Triclinic Ag2TeSeO8 from first principles

This crystal was modelled from AgSO4 (P-1) by replacing S by Se, then replacing 50% of the Se by Te in an ordered pattern.

We optimised the atoms and lattice with plane-wave r2SCAN in our DFT code. For comparison we relaxed it with PBEsol (our DFT code).

Computing times, on virtual CPUs of a shared AMD EPYC server
Method | k-points | One run
r2SCAN (our DFT code) | 6×6×4 | 3.4 min on 1 CPU
PBEsol (our DFT code) | 6×6×4 | 2.5 min on 1 CPU
LAK (VASP) | 6×6×4 | not given
HSE06 (our DFT code) | 3×3×2 | 1.7 min on 1 CPU
One run is the wall time to compute the 12-atom cell from scratch, at fixed geometry with those k-points, plus any analysis of its bands, orbitals and charges, which differs between methods. Semilocal runs correct the energies, forces and stresses of HSE06 (our DFT code) for a coarse k-mesh, and a single run's time leaves them out.

data_Ag2TeSeO8
_symmetry_space_group_name_H-M 'P1'
_symmetry_Int_Tables_number 1
_cell_length_a 4.97
_cell_length_b 5.063
_cell_length_c 8.188
_cell_angle_alpha 87.04
_cell_angle_beta 77.84
_cell_angle_gamma 76.73
loop_
_atom_site_label
_atom_site_fract_x
_atom_site_fract_y
_atom_site_fract_z
O1 0.7851 0.908 0.2217
O2 0.2473 0.1012 0.7655
O3 0.3523 0.7907 0.0748
O4 0.6548 0.2079 0.9026
O5 0.7707 0.744 0.735
O6 0.1943 0.2869 0.2796
O7 0.323 0.7354 0.4527
O8 0.6813 0.2271 0.5636
Te1 0.3986 0.9382 0.2665
Se1 0.5979 0.0624 0.7374
Ag1 0.0064 0.9964 0.9893
Ag2 0.9883 0.5019 0.5114

Property | r2SCAN | PBEsol
Formation energy (eV/atom) | −0.463 | −0.440
Volume per atom (Å³) | 16.34 | 16.68
Bulk modulus (GPa) | n/a | 18
Shear modulus (GPa) | n/a | 9

It has no band gap in r2SCAN. N12 in the program VASP disagrees on the volume per atom, giving 18.21 Å³. The machine-learned potential MACE-MPA-0+D3(BJ) disagrees on the formation energy, giving −0.617 eV/atom. The hybrid HSE06 in the program VASP has no result, as it failed a test of convergence. The hybrid HSEsol in the program VASP has no result, as it failed a test of convergence.

At 0 K, r2SCAN finds no imaginary vibration at the zone centre, though the machine-learned potential MACE-MPA-0+D3(BJ) finds a vibration that is very soft or unstable.